Computed properties of NbSe2H (R3m)

This crystal was built from NbS2H (R3m) by replacing S by Se.

How was it computed?
The geometry is from r2SCAN+D3(BJ) (VASP, 520 eV cutoff) under symmetry constraints. Values from the hybrid HSE06+D3(BJ) (VASP) follow a separate relaxation.

Computing times, on virtual CPUs of a shared Intel Xeon server
Method | k-points | One run
r2SCAN+D3(BJ) (VASP) | 10×10×10 | 1.8 min on 1 CPU
r2SCAN+rVV10 (VASP) | 10×10×10 | 2.5 min on 1 CPU
DSH (VASP) | 6×6×6 | 12 min on 6 CPUs
HSE06+D3(BJ) (VASP) | 5×5×5 | 2.2 min on 16 CPUs
RPA@r2SCAN (VASP) | n/a | 20 min on 8 CPUs
One run is the wall time to compute the 4-atom cell from scratch, at fixed geometry with those k-points, plus any analysis of its bands, orbitals and charges, which differs between methods. One run of DSH (VASP) leaves out the run for its permittivity. Semilocal runs correct the energies, forces and stresses of HSE06+D3(BJ) (VASP) for a coarse k-mesh, and a single run's time leaves them out. The RPA's time for a cell covers about twenty starts of its program, on the primitive cell and several k-meshes, which count as one run.

A mobility here is the drift mobility that phonons alone allow, with no impurities, defects or alloy disorder; a Hall mobility can be 0.6 to 2 times that. It is from the Boltzmann equation at the r2SCAN+D3(BJ) geometry, with bands fitted to a separate HSE06 run and spin–orbit coupling added. The phonons and couplings are PBEsol's, as the program for them takes no meta-GGA. The phonons are adjusted to match the speeds of sound and zone-centre vibrations of r2SCAN+D3(BJ) (VASP), and PBEsol's permittivity is lowered by a rule tuned to measured ones. In tests with r2SCAN the mobility was 0.7 to 1.2 times the highest measured one for the purest crystals (Si, Ge, GaAs and InP). Across 33 crystals this ratio was typically 1.3, as it was with PBEsol, and between 0.8 and 5 in four cases out of five. A change of under about 10% can be numerical. HSE06+D3(BJ) (VASP): In tests on layered crystals, this functional made a layer's own lattice about 1% too small, and put the layers about 3% too close. The HSE06+D3(BJ) k-mesh is coarse, which can put its gap about 0.05 eV off.

What does the calculation predict?
Property | r2SCAN+D3(BJ) | HSE06+D3(BJ)
Band gap (eV) | 1.53 | 1.67
Formation energy (eV/atom) | −0.881 | −0.908
Volume per atom (Å³) | 16.76 | 15.49
Electron mobility at 300 K (mean over directions), in cm²/(V s) | 169 | n/a

In r2SCAN+D3(BJ) the gap is indirect; the valence edge is mainly Se p and Nb d; the conduction edge is mainly Nb d. Local-orbital vdW-DF in the program SIESTA disagrees on the volume per atom, giving 18.94 Å³.

What is known of its stability?
At 0 K, r2SCAN+D3(BJ) finds no imaginary vibration at the zone centre. The RPA's numerical error is about 5 meV per atom in a crystal with a clear gap and 15 in one without, or at times three times that, so it doesn't resolve smaller differences. In RPA@r2SCAN (VASP), at the r2SCAN+D3(BJ) geometry, this crystal's formation energy from the elements is −0.819 eV/atom.

Where are the atoms?
The crystal is trigonal, R3m (No. 160, hexagonal axes), with a = 3.417 Å, c = 19.896 Å. Its sites are H 3a (0, 0, 0.3332); Se 3a (0, 0, 0.5786), 3a (0, 0, 0.7547); Nb 3a (0, 0, 0.0001).